Relaxed structures: Mg3Nb2O8

In Mg3Nb2O8, one O atom in 16 (next to 1 Nb) was replaced by F, S or Cl. All runs used one cell of 26 atoms, in which the atoms and the lattice relaxed.

Mg3Nb2O8 (C2/m), relaxed in PBEsol:
{"group": "C2/m", "cell": {"a": 10.435, "b": 6.086, "c": 5.185, "beta": 111.43}, "sites": [["Mg", "2a", 0, 0, 0], ["Mg", "4h", 0, 0.2571, 0.5], ["Nb", "4i", 0.1881, 0.5, 0.1485], ["O", "4i", 0.1158, 0, 0.7441], ["O", "4i", 0.1168, 0.5, 0.7674], ["O", "8j", 0.1184, 0.2524, 0.2533]]}

F substituting for O (next to 1 Nb) in Mg3Nb2O8 (C2/m), 1 in 16, spin-polarized, relaxed in PBEsol:
26
Lattice="0 -6.1333 0 -3.2697 3.0666 -4.8153 7.0957 3.0666 -4.8984" pbc="T T T"
O 2.127 0 -8.513
O 4.576 1.564 -8.481
O 4.576 4.569 -8.481
Mg 2.878 1.558 -7.307
Mg 2.878 4.575 -7.307
O 1.173 -1.449 -6.157
O 1.173 1.449 -6.157
O 3.618 0 -6.118
O -1.566 3.067 -5.98
O 3.488 3.067 -5.987
Nb 0.415 3.067 -5.725
Nb 5.446 0 -5.588
Mg 1.901 0 -4.874
Mg -3.242 -3.067 -4.801
Nb 3.526 -3.067 -4.145
Nb -1.603 0 -4.114
O 5.42 0 -3.743
F 0.178 -3.067 -3.638
O 2.598 -1.554 -3.637
O 0.231 0 -3.583
O 2.598 1.554 -3.637
Mg 0.999 -4.61 -2.345
Mg 0.999 -1.523 -2.345
O -0.739 -4.577 -1.216
O -0.739 -1.557 -1.216
O 1.644 -3.067 -1.142

S substituting for O (next to 1 Nb) in Mg3Nb2O8 (C2/m), 1 in 16, relaxed in PBEsol:
26
Lattice="0 -6.0869 0 -3.3529 3.0435 -4.8212 7.1416 3.0435 -4.8173" pbc="T T T"
O 2.096 0 -8.385
O 4.495 1.619 -8.423
O 4.495 4.468 -8.423
O 1.997 3.043 -8.286
Mg 2.955 -1.56 -7.151
Mg 2.955 1.56 -7.151
Nb 0.216 3.043 -6.448
O 1.21 -1.495 -6.16
O 1.21 1.495 -6.16
O 3.656 0 -5.985
O 6.343 -1.485 -5.935
O 6.343 1.485 -5.935
O 3.551 3.043 -5.721
Nb 5.452 0 -5.35
Mg -3.261 -3.043 -4.775
Mg 1.827 0 -4.842
Nb -1.61 0 -4.16
S -0.044 -3.043 -4.02
Nb 3.595 -3.043 -3.902
O 0.203 0 -3.591
O 2.776 -1.401 -3.406
O 2.776 1.401 -3.406
Mg 0.874 -4.542 -2.388
Mg 0.874 -1.545 -2.388
O 1.635 0 -1.366
O 1.67 -3.043 -1.177

S substituting for O (next to 1 Nb) in Mg3Nb2O8 (C2/m), 1 in 16, relaxed in r2SCAN:
26
Lattice="0 -6.0879 0 -3.3693 3.0439 -4.8204 7.1684 3.0439 -4.811" pbc="T T T"
O 2.099 0 -8.383
O 4.505 1.616 -8.413
O 4.505 4.472 -8.413
O 2.019 3.044 -8.308
Mg 2.956 -1.559 -7.155
Mg 2.956 1.559 -7.155
Nb 0.21 3.044 -6.403
O 1.217 -1.499 -6.154
O 1.217 1.499 -6.154
O 3.662 0 -5.987
O 6.372 -1.489 -5.937
O 6.372 1.489 -5.937
O 3.563 3.044 -5.732
Nb 5.471 0 -5.371
Mg -3.291 -3.044 -4.776
Mg 1.837 0 -4.836
Nb -1.62 0 -4.142
S -0.044 -3.044 -3.992
Nb 3.611 -3.044 -3.911
O 0.206 0 -3.588
O 2.777 -1.412 -3.407
O 2.777 1.412 -3.407
Mg 0.885 -4.551 -2.378
Mg 0.885 -1.537 -2.378
O 1.637 0 -1.355
O 1.673 -3.044 -1.162

Cl substituting for O (next to 1 Nb) in Mg3Nb2O8 (C2/m), 1 in 16, spin-polarized, relaxed in PBEsol:
26
Lattice="0 -6.1251 0 -3.3304 3.0625 -4.8914 7.0392 3.0625 -4.8483" pbc="T T T"
O 2.048 0 -8.461
O 4.434 1.607 -8.494
O 4.434 4.518 -8.494
O 1.867 3.063 -8.381
Mg 2.893 -1.551 -7.202
Mg 2.893 1.551 -7.202
Nb 0.251 3.063 -6.865
O 1.11 -1.533 -6.219
O 1.11 1.533 -6.219
O 6.263 -1.539 -5.952
O 3.569 0 -6.026
O 6.263 1.539 -5.952
O 3.495 3.063 -5.838
Nb 5.409 0 -5.419
Mg 1.735 0 -4.948
Mg -3.251 -3.063 -4.835
Nb -1.625 0 -4.206
Nb 3.545 -3.063 -4.01
Cl -0.024 -3.063 -3.848
O 0.178 0 -3.604
O 2.689 -1.426 -3.508
O 2.689 1.426 -3.508
Mg 0.887 -4.604 -2.332
Mg 0.887 -1.521 -2.332
O 1.712 0 -1.324
O 1.648 -3.063 -1.154

Cl substituting for O (next to 1 Nb) in Mg3Nb2O8 (C2/m), 1 in 16, spin-polarized, relaxed in r2SCAN:
26
Lattice="0 -6.1226 0 -3.3485 3.0613 -4.8944 7.081 3.0613 -4.8535" pbc="T T T"
O 2.057 0 -8.49
O 4.462 1.607 -8.488
O 4.462 4.516 -8.488
O 1.946 3.061 -8.41
Mg 2.902 -1.548 -7.221
Mg 2.902 1.548 -7.221
Nb 0.248 3.061 -6.861
O 1.127 -1.513 -6.244
O 1.127 1.513 -6.244
O 3.599 0 -6.047
O 6.303 -1.519 -5.95
O 6.303 1.519 -5.95
O 3.516 3.061 -5.846
Nb 5.42 0 -5.426
Mg 1.716 0 -4.969
Mg -3.251 -3.061 -4.829
Nb -1.63 0 -4.195
Nb 3.563 -3.061 -4.021
Cl -0.015 -3.061 -3.82
O 0.178 0 -3.601
O 2.696 -1.438 -3.521
O 2.696 1.438 -3.521
Mg 0.898 -4.608 -2.321
Mg 0.898 -1.514 -2.321
O 1.691 0 -1.305
O 1.655 -3.061 -1.14
